MoIr5Al4 (P4/mmm)

This crystal was derived from WIr5Al4 (P4/mmm) by replacing W by Mo.

The geometry is from PBEsol (our DFT code, 420 eV cutoff) under symmetry constraints. Values from the hybrid HSE06 (our DFT code), the hybrid HSE12+SOC (our DFT code) and the machine-learned potential PET-OMAD-S follow a separate relaxation.

Computing times, on virtual CPUs of a shared AMD EPYC server
Method | k-points | One run
PBEsol (our DFT code) | 12×12×2 | 34 s on 1 CPU
r2SCAN (our DFT code) | 12×12×2 | 61 s on 1 CPU
HSE06 (our DFT code) | 11×11×2 | 47 s on 6 CPUs
HSE12+SOC (our DFT code) | 11×11×2 | 2.8 min on 16 CPUs
PET-OMAD-S | n/a | under 1 s on 1 CPU
PBEsol+DMFT (w2dynamics) | 14×14×2 | not given
One run is the wall time to compute the 10-atom cell from scratch, at fixed geometry with those k-points, plus any analysis of its bands, orbitals and charges, which differs between methods. DMFT's k-points and times are for primitive cells, which can have fewer atoms, and one run covers its bands and all the iterations of its loop.

HSE06 tends to make a metal's bands too wide and its moments too large, so a GGA is often nearer to measurement. HSE12+SOC tends to make a metal's bands too wide and its moments too large, so a GGA is often nearer to measurement. HSE12 is a refit of the screened hybrid HSE06, with more exact exchange. The density of states is a broadened average over interpolated bands, and can be 20% or more from the value at the Fermi level itself.

Formation energy (eV/atom): PBEsol gives −0.785, HSE06 gives −0.977, PET-OMAD-S gives −0.768
Volume per atom (Å³): PBEsol gives 13.59, HSE06 gives 13.52, HSE12+SOC gives 13.46, PET-OMAD-S gives 13.60
Bulk modulus (GPa): PBEsol gives 263, PET-OMAD-S gives 246
Density of states at E_F (states/eV per atom): PBEsol gives 0.32, HSE06 gives 0.13, HSE12+SOC gives 0.11
Shear modulus (GPa): PBEsol gives 135, PET-OMAD-S gives 123
Debye temperature from elasticity (K): PBEsol gives 428, PET-OMAD-S gives 408
Highest phonon at Γ (cm⁻¹): PBEsol gives 450, PET-OMAD-S gives 420

It has no band gap in PBEsol, and the states at the Fermi level are mainly Ir d and Mo d. It has none in HSE06 or HSE12+SOC either. Dynamical mean-field theory (PBEsol+DMFT in w2dynamics; U = 3.2 eV and J = 0.53 eV on Mo d) describes the paramagnet at 600 K. Such results depend on U and J. The paramagnet is a Fermi liquid. It has a mass enhancement of 1.0 and no large unscreened d moment.

At 0 K, PBEsol in the program GPAW finds no imaginary vibration at the zone centre, though PET-OMAD-S finds it unstable, with imaginary vibration in a supercell of 40 atoms (down to 51i cm⁻¹).

The crystal is tetragonal, P4/mmm (No. 123), with a = 2.907 Å, c = 16.077 Å. Its sites are Al 2g (0, 0, 0.2110), 2g (0, 0, 0.4037); Mo 1a (0, 0, 0); Ir 1d (1/2, 1/2, 1/2), 2h (1/2, 1/2, 0.1144), 2h (1/2, 1/2, 0.3086).